Relaxed structures: CoSi

In CoSi, every Co atom was replaced by Ni, Ru or Ir. Each began in the structure of CoSi, and the atoms and the lattice relaxed within its symmetry.

IrSi (Pm-3m), unstable to distortion according to a learned potential, relaxed in PBEsol (VASP):
{"group": "Pm-3m", "cell": {"a": 2.98}, "sites": [["Ir", "1a", 0, 0, 0], ["Si", "1b", 0.5, 0.5, 0.5]]}

IrSi (Pm-3m), held on the lattice of CoSi, relaxed in PBEsol (VASP):
{"group": "Pm-3m", "cell": {"a": 2.753}, "sites": [["Ir", "1a", 0, 0, 0], ["Si", "1b", 0.5, 0.5, 0.5]]}
